Computed properties of CoSiGe (P4/nbm)

This crystal was derived from CoGe2 (I4/mcm) by making a 2 + 2 superlattice of Ge and Si (001) planes.

The geometry is from r2SCAN (VASP, 500 eV cutoff) under symmetry constraints. Values from PBEsol (VASP) and the machine-learned potential SevenNet-l3i5 follow a separate relaxation.

Computing times, on virtual CPUs of a shared AMD EPYC server
Method | k-points | One run
r2SCAN (VASP) | 5×5×3 | not given
r2SCAN (GPAW) | 5×5×3 | 10 min on 8 CPUs
PBEsol (VASP) | 5×5×3 | not given
mBEEF (VASP) | 5×5×3 | not given
SevenNet-l3i5 | n/a | 1.3 s on 1 CPU
One run is the wall time to compute the 24-atom cell from scratch, at fixed geometry with those k-points, plus any analysis of its bands, orbitals and charges, which differs between methods.

The properties listed below are for a state with no moment on Co. The density of states is a broadened average over interpolated bands, and can be 20% or more from the value at the Fermi level itself.

Property | r2SCAN | PBEsol | SevenNet-l3i5
Formation energy (eV/atom) | −0.069 | −0.330 | −0.255
Volume per atom (Å³) | 12.74 | 12.68 | 13.35
Bulk modulus (GPa) | n/a | n/a | 143
Density of states within 0.4 eV of E_F (states/eV per atom) | 0.37 | 0.39 | n/a

It has no band gap in r2SCAN, and the states at the Fermi level are mainly Co d.

At 0 K, SevenNet-l3i5 finds it unstable, with imaginary vibration at the zone centre (down to 58i cm⁻¹).

{"space_group": "P4/nbm (No. 125, origin choice 1)", "abc_angstrom": [5.567, 5.567, 9.866], "angles": [90, 90, 90], "sites": [["Co", "2b", 0, 0, 0.5], ["Co", "2a", 0, 0, 0], ["Co", "4g", 0, 0, 0.2571], ["Si", "8m", 0.3422, 0.1578, 0.3835], ["Ge", "8m", 0.1601, 0.3399, 0.1313]]}